Relaxed structures: CaSnZnO3

In CaSnZnO3, every Zn atom was replaced by Cu or Cd. Each began in the structure of CaSnZnO3, and the atoms and the lattice relaxed within its symmetry.

CaSnCuO3 (P4mm), unstable to distortion according to a learned potential, relaxed in LDA (CP2K):
{"group": "P4mm", "cell": {"a": 3.852, "c": 11.489}, "sites": [["Ca", "1b", 0.5, 0.5, 0.6142], ["Ca", "1b", 0.5, 0.5, 0.8846], ["Cu", "1a", 0, 0, 0.7273], ["Cu", "1b", 0.5, 0.5, 0.2727], ["O", "2c", 0, 0.5, 0.3091], ["O", "2c", 0, 0.5, 0.7186], ["O", "2c", 0, 0.5, 0.991], ["Sn", "1a", 0, 0, 0.0666], ["Sn", "1a", 0, 0, 0.3974]]}

CaSnCdO3 (P4mm), unstable to distortion according to a learned potential, relaxed in LDA (CP2K):
{"group": "P4mm", "cell": {"a": 4.037, "c": 11.391}, "sites": [["Ca", "1b", 0.5, 0.5, 0.6104], ["Ca", "1b", 0.5, 0.5, 0.8889], ["Cd", "1a", 0, 0, 0.7633], ["Cd", "1b", 0.5, 0.5, 0.2425], ["O", "2c", 0, 0.5, 0.3285], ["O", "2c", 0, 0.5, 0.7027], ["O", "2c", 0, 0.5, 0.9812], ["Sn", "1a", 0, 0, 0.062], ["Sn", "1a", 0, 0, 0.4083]]}

CaSnCdO3 (P4mm), held on the lattice of CaSnZnO3, relaxed in rev-vdW-DF2 (VASP):
{"group": "P4mm", "cell": {"a": 3.941, "c": 12.056}, "sites": [["Ca", "1b", 0.5, 0.5, 0.6126], ["Ca", "1b", 0.5, 0.5, 0.8787], ["Cd", "1a", 0, 0, 0.7735], ["Cd", "1b", 0.5, 0.5, 0.2423], ["O", "2c", 0, 0.5, 0.3328], ["O", "2c", 0, 0.5, 0.706], ["O", "2c", 0, 0.5, 0.9731], ["Sn", "1a", 0, 0, 0.0556], ["Sn", "1a", 0, 0, 0.4133]]}

CaSnCdO3 (P4mm), held on the lattice of CaSnZnO3, relaxed in LDA (CP2K):
{"group": "P4mm", "cell": {"a": 3.87, "c": 11.826}, "sites": [["Ca", "1b", 0.5, 0.5, 0.6096], ["Ca", "1b", 0.5, 0.5, 0.8786], ["Cd", "1a", 0, 0, 0.7747], ["Cd", "1b", 0.5, 0.5, 0.2391], ["O", "2c", 0, 0.5, 0.3331], ["O", "2c", 0, 0.5, 0.7064], ["O", "2c", 0, 0.5, 0.9743], ["Sn", "1a", 0, 0, 0.0573], ["Sn", "1a", 0, 0, 0.4132]]}
